Computed properties of YSO (P1)

YSO was derived from YS2 (C2/m) by replacing 50% of the S by Se in an ordered pattern, then replacing Se by O, then rearranging the S and O atoms into a pattern of space group P1.

Structure relaxed by PBEsol in the program VASP. Also run on that structure: the hybrid HSE06 (our DFT code). Relaxed separately: the machine-learned potential SevenNet-0.

Computing times, on virtual CPUs of a shared AMD EPYC server
Method | k-points | One run
PBEsol (VASP) | 6×4×4 | not given
r2SCAN (Quantum ESPRESSO) | 6×4×4 | not given
HSE06 (our DFT code) | 4×2×2 | 83 s on 1 CPU
HISS (our DFT code) | 4×2×2 | 89 s on 1 CPU
SevenNet-0 | n/a | under 1 s on 1 CPU
One run is the wall time to compute the 12-atom cell from scratch, at fixed geometry with those k-points, plus any analysis of its bands, orbitals and charges, which differs between methods. Semilocal runs correct the energies, forces and stresses of HSE06 (our DFT code) and HISS (our DFT code) for a coarse k-mesh, and a single run's time leaves them out.

The cell's proportions changed by 69% as it relaxed. The formation energy's elemental references include the S8 molecule. The HSE06 k-mesh is coarse, which can put its gap about 0.05 eV off.

The crystal is triclinic (P1). Its primitive cell in POSCAR format:
YSO
1.0
3.1014 2.1221 0.0899
-3.3955 6.9806 0.3643
-0.8176 4.9172 7.469
S O Y
4 4 4
Direct
0.895 0.4491 0.888
0.3328 0.491 0.5741
0.8795 0.028 0.5792
0.2443 0.0188 0.3585
0.2697 0.9683 0.8855
0.2225 0.5423 0.1255
0.6245 0.9602 0.1211
0.6042 0.5279 0.3686
0.1224 0.7753 0.2112
0.7093 0.3466 0.2431
0.7515 0.1622 0.8261
0.3443 0.7302 0.819

Property | Method and value
Band gap (eV) | PBEsol gives 1.83, HSE06 gives 3.03
Formation energy (eV/atom) | PBEsol gives −2.510, SevenNet-0 gives −2.412
Volume per atom (Å³) | PBEsol gives 17.36, SevenNet-0 gives 18.11
Bulk modulus (GPa) | SevenNet-0 gives 75

In PBEsol the gap is indirect; the valence edge is mainly S p and O p; the conduction edge is mainly Y d. TASK in the program GPAW has no result, as it didn't converge within the allowed steps.

At 0 K, BLYP in our DFT code finds no imaginary vibration at the zone centre.